Computed properties of LiAuS (P63/mmc)

This crystal was built from LiAuTe (P63/mmc; itself made from NaAuTe by substitution) by replacing Te by S.

PBEsol: plane-wave DFT (Quantum ESPRESSO), gave the structure
HSEsol: hybrid DFT (VASP), at the PBEsol geometry
r2SCAN+SOC: meta-GGA DFT (our DFT code), relaxed for itself
PET-MAD-S 1.6: machine-learned potential, relaxed for itself

Computing times, on virtual CPUs of a shared Intel Xeon (Granite Rapids) server
Method | k-points | One run
PBEsol (Quantum ESPRESSO) | 7×7×4 | 3.2 min on 1 CPU
r2SCAN+SOC (our DFT code) | 7×7×4 | not given
HSEsol (VASP) | 4×4×2 | not given
PET-MAD-S 1.6 | n/a | under 1 s on 1 CPU
One run is the wall time to compute the 6-atom cell from scratch, at fixed geometry with those k-points, plus any analysis of its bands, orbitals and charges, which differs between methods.

A machine-learned potential finds that this structure, once disturbed, distorts and gains at least 188 meV per atom. The formation energy's elemental references include the S8 molecule.

Property | PBEsol | HSEsol | r2SCAN+SOC | PET-MAD-S 1.6
Band gap (eV) | 0.00 | 0.21 | 0.00 | n/a
Formation energy (eV/atom) | −0.512 | n/a | n/a | −0.575
Volume per atom (Å³) | 17.50 | n/a | 18.13 | 18.22
Highest TO phonon at Γ (cm⁻¹) | 235 | n/a | n/a | 246

It has no band gap in PBEsol. BLYP in our DFT code disagrees on the volume per atom, giving 20.36 Å³. Local-orbital PBE+D3(BJ) in the program SIESTA disagrees on the highest TO phonon at Γ, giving 315 cm⁻¹.

At 0 K, PBEsol finds it unstable, with imaginary vibration at the zone centre (down to 40i cm⁻¹).

data_LiAuS
_symmetry_space_group_name_H-M 'P63/mmc'
_symmetry_Int_Tables_number 194
_cell_length_a 4.162
_cell_length_b 4.162
_cell_length_c 7.003
_cell_angle_alpha 90
_cell_angle_beta 90
_cell_angle_gamma 120
loop_
_atom_site_label
_atom_site_fract_x
_atom_site_fract_y
_atom_site_fract_z
Li1 0 0 0
S1 0.6667 0.3333 0.25
Au1 0.3333 0.6667 0.25